Relaxed structures: SrRu2Ge2

In SrRu2Ge2, a fraction x of the Ru atoms was replaced by Ni. Every composition used one cell of 10 atoms with 4 of these sites, and the atoms and the lattice relaxed.

SrRu2Ge2 (started in I4/mmm), relaxed in SOGGA (VASP):
{"group": "Fmmm", "cell": {"a": 6.029, "b": 6.03, "c": 10.199}, "sites": [["Ge", "8i", 0, 0, 0.3628], ["Ru", "8f", 0.25, 0.25, 0.25], ["Sr", "4a", 0, 0, 0]]}

SrRu2Ge2 (I4/mmm), relaxed in HSE06 (our DFT code):
{"group": "I4/mmm", "cell": {"a": 4.347, "c": 10.166}, "sites": [["Ge", "4e", 0, 0, 0.3528], ["Ru", "4d", 0, 0.5, 0.25], ["Sr", "2a", 0, 0, 0]]}

SrRu2Ge2 (I4/mmm), relaxed in HSEsol (our DFT code):
{"group": "I4/mmm", "cell": {"a": 4.311, "c": 10.025}, "sites": [["Ge", "4e", 0, 0, 0.3547], ["Ru", "4d", 0, 0.5, 0.25], ["Sr", "2a", 0, 0, 0]]}

Sr2NiRu3Ge4 (C222), relaxed in PBEsol (our DFT code) (doubtful: it relaxed to a cell whose proportions differ from the given one's by over 8%):
{"group": "C222", "cell": {"a": 5.91, "b": 10.523, "c": 5.908}, "sites": [["Ge", "8l", 0.249, 0.1148, 0.251], ["Ni", "2d", 0, 0, 0.5], ["Ru", "2a", 0, 0, 0], ["Ru", "2b", 0, 0.5, 0], ["Ru", "2c", 0, 0.5, 0.5], ["Sr", "4k", 0.25, 0.25, 0.7495]]}

Sr2NiRu3Ge4 (C222), relaxed in SOGGA (VASP):
{"group": "C222", "cell": {"a": 5.889, "b": 10.484, "c": 5.888}, "sites": [["Ge", "8l", 0.249, 0.1157, 0.251], ["Ni", "2d", 0, 0, 0.5], ["Ru", "2a", 0, 0, 0], ["Ru", "2b", 0, 0.5, 0], ["Ru", "2c", 0, 0.5, 0.5], ["Sr", "4k", 0.25, 0.25, 0.7494]]}

Sr2NiRu3Ge4 (C222), relaxed in HSE06 (our DFT code):
{"group": "C222", "cell": {"a": 5.967, "b": 10.558, "c": 5.966}, "sites": [["Ge", "8l", 0.2488, 0.39, 0.2485], ["Ni", "2d", 0, 0, 0.5], ["Ru", "2a", 0, 0, 0], ["Ru", "2b", 0, 0.5, 0], ["Ru", "2c", 0, 0.5, 0.5], ["Sr", "4k", 0.25, 0.25, 0.7485]]}

Sr2NiRu3Ge4 (C222), relaxed in HSEsol (our DFT code):
{"group": "C222", "cell": {"a": 5.914, "b": 10.428, "c": 5.913}, "sites": [["Ge", "8l", 0.2494, 0.3887, 0.2492], ["Ni", "2d", 0, 0, 0.5], ["Ru", "2a", 0, 0, 0], ["Ru", "2b", 0, 0.5, 0], ["Ru", "2c", 0, 0.5, 0.5], ["Sr", "4k", 0.25, 0.25, 0.7487]]}

SrNiRuGe2 (F222), relaxed in r2SCAN (our DFT code):
{"group": "F222", "cell": {"a": 5.77, "b": 5.772, "c": 11.14}, "sites": [["Ge", "8g", 0, 0, 0.3636], ["Ni", "4c", 0.25, 0.25, 0.25], ["Ru", "4d", 0.25, 0.25, 0.75], ["Sr", "4a", 0, 0, 0]]}

SrNiRuGe2 (F222), relaxed in SOGGA (VASP):
{"group": "F222", "cell": {"a": 5.731, "b": 5.733, "c": 10.817}, "sites": [["Ge", "8g", 0, 0, 0.368], ["Ni", "4c", 0.25, 0.25, 0.25], ["Ru", "4d", 0.25, 0.25, 0.75], ["Sr", "4a", 0, 0, 0]]}

SrNiRuGe2 (F222), relaxed in HSE06 (our DFT code):
{"group": "F222", "cell": {"a": 5.776, "b": 5.778, "c": 11.011}, "sites": [["Ge", "8g", 0, 0, 0.3635], ["Ni", "4c", 0.25, 0.25, 0.25], ["Ru", "4d", 0.25, 0.25, 0.75], ["Sr", "4a", 0, 0, 0]]}

SrNiRuGe2 (F222), relaxed in HSEsol (our DFT code):
{"group": "F222", "cell": {"a": 5.723, "b": 5.726, "c": 10.865}, "sites": [["Ge", "8g", 0, 0, 0.3646], ["Ni", "4c", 0.25, 0.25, 0.25], ["Ru", "4d", 0.25, 0.25, 0.75], ["Sr", "4a", 0, 0, 0]]}

Sr2Ni3RuGe4 (C222), relaxed in PBEsol (our DFT code) (doubtful: it relaxed to a cell whose proportions differ from the given one's by over 8%):
{"group": "C222", "cell": {"a": 5.803, "b": 10.443, "c": 5.815}, "sites": [["Ge", "8l", 0.2448, 0.3865, 0.2558], ["Ni", "2b", 0, 0.5, 0], ["Ni", "2c", 0, 0.5, 0.5], ["Ni", "2d", 0, 0, 0.5], ["Ru", "2a", 0, 0, 0], ["Sr", "4k", 0.25, 0.25, 0.7488]]}

Sr2Ni3RuGe4 (C222), relaxed in SOGGA (VASP):
{"group": "C222", "cell": {"a": 5.788, "b": 10.385, "c": 5.799}, "sites": [["Ge", "8l", 0.2449, 0.3855, 0.2556], ["Ni", "2b", 0, 0.5, 0], ["Ni", "2c", 0, 0.5, 0.5], ["Ni", "2d", 0, 0, 0.5], ["Ru", "2a", 0, 0, 0], ["Sr", "4k", 0.25, 0.25, 0.7488]]}

Sr2Ni3RuGe4 (C222), relaxed in HSE06 (our DFT code):
{"group": "C222", "cell": {"a": 5.847, "b": 10.546, "c": 5.866}, "sites": [["Ge", "8l", 0.2456, 0.3905, 0.2545], ["Ni", "2b", 0, 0.5, 0], ["Ni", "2c", 0, 0.5, 0.5], ["Ni", "2d", 0, 0, 0.5], ["Ru", "2a", 0, 0, 0], ["Sr", "4k", 0.25, 0.25, 0.7475]]}

Sr2Ni3RuGe4 (C222), relaxed in HSEsol (our DFT code):
{"group": "C222", "cell": {"a": 5.787, "b": 10.408, "c": 5.809}, "sites": [["Ge", "8l", 0.2451, 0.3894, 0.255], ["Ni", "2b", 0, 0.5, 0], ["Ni", "2c", 0, 0.5, 0.5], ["Ni", "2d", 0, 0, 0.5], ["Ru", "2a", 0, 0, 0], ["Sr", "4k", 0.25, 0.25, 0.7478]]}

SrNi2Ge2 (Fmmm), relaxed in SOGGA (VASP):
{"group": "Fmmm", "cell": {"a": 5.818, "b": 5.832, "c": 10.097}, "sites": [["Ge", "8i", 0, 0, 0.3613], ["Ni", "8f", 0.25, 0.25, 0.25], ["Sr", "4a", 0, 0, 0]]}
